Computed properties of InAl2PAs2 (I-4m2)

The starting structure is that of AlAs (F-43m), with 1/3 of the Al replaced by In and 1/3 of the As replaced by P in one ordered arrangement.

Our DFT code relaxed the cell in PBEsol, with our DFT code's soft PAW datasets, plane waves to 420 eV, Gaussian smearing of 0.02 eV. That geometry also served for the hybrid HSE06@PBE (GPAW). A copy was also relaxed with the machine-learned potential PET-MAD-S 1.6.

Computing times, on virtual CPUs of a shared Intel Xeon (Granite Rapids) server
Method | k-points | One run
PBEsol (our DFT code) | 6×6×6 | 47 s on 1 CPU
revTPSS (VASP) | 6×6×6 | not given
HSE06@PBE (GPAW) | 3×3×3 | not given
PET-MAD-S 1.6 | n/a | under 1 s on 1 CPU
One run is the wall time to compute the 6-atom cell from scratch, at fixed geometry with those k-points, plus any analysis of its bands, orbitals and charges, which differs between methods.

The formation energy's elemental references include orthorhombic P. The hardness isn't simulated, but is estimated as 0.151 times the shear modulus, by Teter's empirical rule. In tests on known covalent crystals, that was typically within 20% of the measured hardness, and at times 50% off. It leaves out the hardening of real samples by alloying, dopants and other defects.

data_InAl2PAs2
_symmetry_space_group_name_H-M 'I-4m2'
_symmetry_Int_Tables_number 119
_cell_length_a 4.058
_cell_length_b 4.058
_cell_length_c 17.186
_cell_angle_alpha 90
_cell_angle_beta 90
_cell_angle_gamma 90
loop_
_atom_site_label
_atom_site_fract_x
_atom_site_fract_y
_atom_site_fract_z
Al1 0 0 0.3257
P1 0.5 0 0.25
As1 0 0.5 0.0943
In1 0 0 0

At 0 K, PBEsol finds no imaginary vibration at the zone centre.

Property | PBEsol | HSE06@PBE | PET-MAD-S 1.6
Band gap (eV) | 1.18 | 2.02 | n/a
Formation energy (eV/atom) | −0.376 | n/a | −0.548
Volume per atom (Å³) | 23.59 | n/a | 23.77
Bulk modulus (GPa) | 71 | n/a | 67
Vickers hardness estimate (GPa) | 5.4 | n/a | 5.6
Harmonic-mean electron mass (m_e) | 0.107 | n/a | n/a

In PBEsol the gap is direct; the valence edge is mainly As p.